Trigonal Pd3TeS3Se2 from first principles

Pd3TeS3Se2 was derived from Pt3TeS3Se2 (P3m1; itself made from PtSe2 by substitution) by replacing Pt by Pd.

Method
We optimised the atoms and lattice with plane-wave r2SCAN+D3(BJ) in VASP, keeping the symmetry. We then ran the hybrid HSE06+D3(BJ) (VASP) on the result.

Computing times, on virtual CPUs of a shared AMD EPYC server
Method | k-points | One run
r2SCAN+D3(BJ) (VASP) | 10×10×2 | 4.9 min on 1 CPU
MVS (VASP) | 10×10×2 | 4.2 min on 1 CPU
HSE06+D3(BJ) (VASP) | 10×10×2 | 17 min on 16 CPUs
One run is the wall time to compute the 9-atom cell from scratch, at fixed geometry with those k-points, plus any analysis of its bands, orbitals and charges, which differs between methods. HSE06+D3(BJ) (VASP) takes its exact exchange from every second k-point along each axis.

The formation energy's elemental references include the S8 molecule. HSE06+D3(BJ) tends to make a metal's bands too wide and its moments too large, so a GGA is often nearer to measurement. The density of states is a broadened average over interpolated bands, and can be 20% or more from the value at the Fermi level itself.

Properties
Method | Formation energy (eV/atom) | Volume per atom (Å³) | Density of states at E_F (states/eV per atom)
r2SCAN+D3(BJ) | −0.306 | 18.97 | 0.39
HSE06+D3(BJ) | n/a | n/a | 0.29

It has no band gap in r2SCAN+D3(BJ), and the states at the Fermi level are mainly Pd d and S p. It has none in HSE06+D3(BJ) either.

Structure
The crystal is trigonal (P3m1). Its primitive cell in extended XYZ format, in Å:
9
Lattice="3.7115 0 0 -1.8558 3.2143 0 0 0 14.3092" pbc="T T T"
S 1.856 1.071 3.403
S 1.856 1.071 8.397
S 1.856 1.071 13.08
Se 0 2.143 1.233
Se 0 2.143 10.888
Te 0 2.143 6.106
Pd 0 0 14.249
Pd 0 0 4.61
Pd 0 0 9.58